Relaxed structures: ScAg

A uniaxial stress strained ScAg along [001]. Positive strain is tensile. The atoms and the rest of the lattice relaxed, so that the only stress is the imposed one.

ScAg (Pm-3m), +1% uniaxial strain along [001], relaxed in PBEsol (our DFT code):
{"group": "P4/mmm", "cell": {"a": 3.367, "c": 3.416}, "sites": [["Ag", "1a", 0, 0, 0], ["Sc", "1d", 0.5, 0.5, 0.5]]}

ScAg (Pm-3m), +1% uniaxial strain along [001], relaxed in PBE (VASP):
{"group": "P4/mmm", "cell": {"a": 3.423, "c": 3.473}, "sites": [["Ag", "1a", 0, 0, 0], ["Sc", "1d", 0.5, 0.5, 0.5]]}

ScAg (Pm-3m), +1% uniaxial strain along [001], relaxed in r2SCAN (our DFT code):
{"group": "P4/mmm", "cell": {"a": 3.401, "c": 3.448}, "sites": [["Ag", "1a", 0, 0, 0], ["Sc", "1d", 0.5, 0.5, 0.5]]}

ScAg (Pm-3m), +2% uniaxial strain along [001], relaxed in PBEsol (our DFT code):
{"group": "P4/mmm", "cell": {"a": 3.353, "c": 3.449}, "sites": [["Ag", "1a", 0, 0, 0], ["Sc", "1d", 0.5, 0.5, 0.5]]}

ScAg (Pm-3m), +2% uniaxial strain along [001], relaxed in PBE (VASP):
{"group": "P4/mmm", "cell": {"a": 3.409, "c": 3.507}, "sites": [["Ag", "1a", 0, 0, 0], ["Sc", "1d", 0.5, 0.5, 0.5]]}

ScAg (Pm-3m), +2% uniaxial strain along [001], relaxed in r2SCAN (our DFT code):
{"group": "P4/mmm", "cell": {"a": 3.388, "c": 3.482}, "sites": [["Ag", "1a", 0, 0, 0], ["Sc", "1d", 0.5, 0.5, 0.5]]}

ScAg (Pm-3m), +3% uniaxial strain along [001], relaxed in PBEsol (our DFT code):
{"group": "P4/mmm", "cell": {"a": 3.339, "c": 3.483}, "sites": [["Ag", "1a", 0, 0, 0], ["Sc", "1d", 0.5, 0.5, 0.5]]}

ScAg (Pm-3m), +3% uniaxial strain along [001], relaxed in PBE (VASP):
{"group": "P4/mmm", "cell": {"a": 3.395, "c": 3.541}, "sites": [["Ag", "1a", 0, 0, 0], ["Sc", "1d", 0.5, 0.5, 0.5]]}

ScAg (Pm-3m), +3% uniaxial strain along [001], relaxed in r2SCAN (our DFT code):
{"group": "P4/mmm", "cell": {"a": 3.375, "c": 3.516}, "sites": [["Ag", "1a", 0, 0, 0], ["Sc", "1d", 0.5, 0.5, 0.5]]}

ScAg (Pm-3m), +3% uniaxial strain along [001], other dimensions held, relaxed in PBEsol (our DFT code):
{"group": "P4/mmm", "cell": {"a": 3.382, "c": 3.483}, "sites": [["Ag", "1a", 0, 0, 0], ["Sc", "1d", 0.5, 0.5, 0.5]]}

ScAg (Pm-3m), +3% uniaxial strain along [001], other dimensions held, relaxed in PBE (VASP):
{"group": "P4/mmm", "cell": {"a": 3.438, "c": 3.541}, "sites": [["Ag", "1a", 0, 0, 0], ["Sc", "1d", 0.5, 0.5, 0.5]]}

ScAg (Pm-3m), +3% uniaxial strain along [001], other dimensions held, relaxed in r2SCAN (our DFT code):
{"group": "P4/mmm", "cell": {"a": 3.414, "c": 3.516}, "sites": [["Ag", "1a", 0, 0, 0], ["Sc", "1d", 0.5, 0.5, 0.5]]}
